Relaxed structures: InGa2N3

A uniaxial stress strained InGa2N3 along [1-100]. Positive strain is tensile. Indices refer to the conventional cell of the ordered crystal (P3m1). The atoms and the rest of the lattice relaxed, so that the only stress is the imposed one.

InGa2N3 (P3m1), -2.4% uniaxial strain along [1-100], relaxed in PBEsol (VASP):
{"group": "Cm", "cell": {"a": 5.562, "b": 3.323, "c": 8.159, "beta": 91.01}, "sites": [["Ga", "2a", 0.1663, 0.5, 0.3443], ["Ga", "2a", 0.3328, 0, 0.6592], ["In", "2a", 0.4976, 0.5, 0.0027], ["N", "2a", 0.0012, 0, 0.2678], ["N", "2a", 0.1678, 0.5, 0.5823], ["N", "2a", 0.3344, 0, 0.8938]]}

InGa2N3 (P3m1), -1.2% uniaxial strain along [1-100], relaxed in PBEsol (VASP):
{"group": "Cm", "cell": {"a": 5.63, "b": 3.306, "c": 8.145, "beta": 90.46}, "sites": [["Ga", "2a", 0.1665, 0.5, 0.344], ["Ga", "2a", 0.3331, 0, 0.659], ["In", "2a", 0.4988, 0.5, 0.0023], ["N", "2a", 0.0006, 0, 0.268], ["N", "2a", 0.1672, 0.5, 0.5826], ["N", "2a", 0.3338, 0, 0.8942]]}

InGa2N3 (P3m1), +1.2% uniaxial strain along [1-100], relaxed in PBEsol (VASP):
{"group": "Cm", "cell": {"a": 5.767, "b": 3.276, "c": 8.114, "beta": 90.42}, "sites": [["Ga", "2a", 0.1665, 0.5, 0.6587], ["Ga", "2a", 0.3332, 0, 0.3435], ["In", "2a", 0.4988, 0.5, 0.0013], ["N", "2a", 0.0005, 0, 0.2683], ["N", "2a", 0.1671, 0.5, 0.895], ["N", "2a", 0.3338, 0, 0.5831]]}

InGa2N3 (P3m1), +2.4% uniaxial strain along [1-100], relaxed in PBEsol (VASP):
{"group": "Cm", "cell": {"a": 5.836, "b": 3.263, "c": 8.098, "beta": 90.81}, "sites": [["Ga", "2a", 0.1664, 0.5, 0.6585], ["Ga", "2a", 0.3332, 0, 0.3433], ["In", "2a", 0.4977, 0.5, 0.0008], ["N", "2a", 0.001, 0, 0.2685], ["N", "2a", 0.1675, 0.5, 0.8955], ["N", "2a", 0.3342, 0, 0.5834]]}

InGa2N3 (P3m1), +2.4% uniaxial strain along [1-100], other dimensions held, relaxed in PBEsol (VASP):
{"group": "Cm", "cell": {"a": 5.836, "b": 3.29, "c": 8.13, "beta": 90.0}, "sites": [["Ga", "2a", 0.1663, 0.5, 0.3412], ["Ga", "2a", 0.3341, 0, 0.6567], ["In", "2a", 0.4967, 0.5, 0.9994], ["N", "2a", 0.002, 0, 0.7317], ["N", "2a", 0.1669, 0.5, 0.1044], ["N", "2a", 0.3342, 0, 0.4166]]}
